Crystal record: Sr3In (P4/mmm)

This crystal was derived from Sr3Zn (P4/mmm) by replacing Zn by In.

The geometry is from r2SCAN (our DFT code, 500 eV cutoff) under symmetry constraints. Values from PBEsol (our DFT code) and the machine-learned potential PET-OMAD-S follow a separate relaxation.

Computing times, on virtual CPUs of a shared Intel Xeon server
Method | k-points | One run
r2SCAN (our DFT code) | 10×10×4 | 59 s on 1 CPU
PBEsol (our DFT code) | 10×10×4 | 33 s on 1 CPU
r2SCAN+rVV10 (VASP) | 10×10×4 | not given
HSE06 (our DFT code) | 8×8×3 | 58 s on 4 CPUs
N12-SX (VASP) | 8×8×4 | not given
PET-OMAD-S | n/a | under 1 s on 1 CPU
One run is the wall time to compute the 4-atom cell from scratch, at fixed geometry with those k-points, plus any analysis of its bands, orbitals and charges, which differs between methods. N12-SX (VASP) takes its exact exchange from every second k-point along each axis.

The plasma energy is the unscreened one, from the bands' slopes on the Fermi surface, which was sampled on a fine grid of its own, and not on the k-mesh. It is not the plasmon's energy, which is shifted by transitions between bands. Among metals that have been measured, Drude fits to optical data mostly come within 10% of such values for simple and noble metals. They are up to about 40% lower for transition metals and their compounds, and lower still for strongly correlated ones. The mean over directions is a root mean square. The resistivity is only the part that phonons cause in a perfect, ordered crystal, by the Boltzmann equation with harmonic phonons and no thermal expansion. In tests, half of 74 compounds measured 1.1 to 2 times r2SCAN's value, or 1.2 to 2.1 times PBEsol's, in part from their defects. A quarter measured more, carbides often several times as much, and a few about a third less than was computed. The mean over directions is the inverse of the mean conductivity, and is near a polycrystal's value.

Method | Formation energy (eV/atom) | Volume per atom (Å³) | Resistivity from phonons at 300 K (mean over directions), in μΩ cm | Drude plasma energy (mean over directions), in eV
r2SCAN | −0.281 | 44.86 | 32.5 | 3.53
PBEsol | −0.228 | 42.18 | 39.1 | 3.11
PET-OMAD-S | −0.224 | 42.17 | n/a | n/a

It has no band gap in r2SCAN. It has none in HSE06 or N12-SX either.

At 0 K, r2SCAN finds no imaginary vibration in a supercell of 72 atoms.

Tetragonal, P4/mmm (No. 123), with a = 4.120 Å, c = 10.573 Å
In 1b (0, 0, 1/2)
Sr 1a (0, 0, 0), 2h (1/2, 1/2, 0.3147)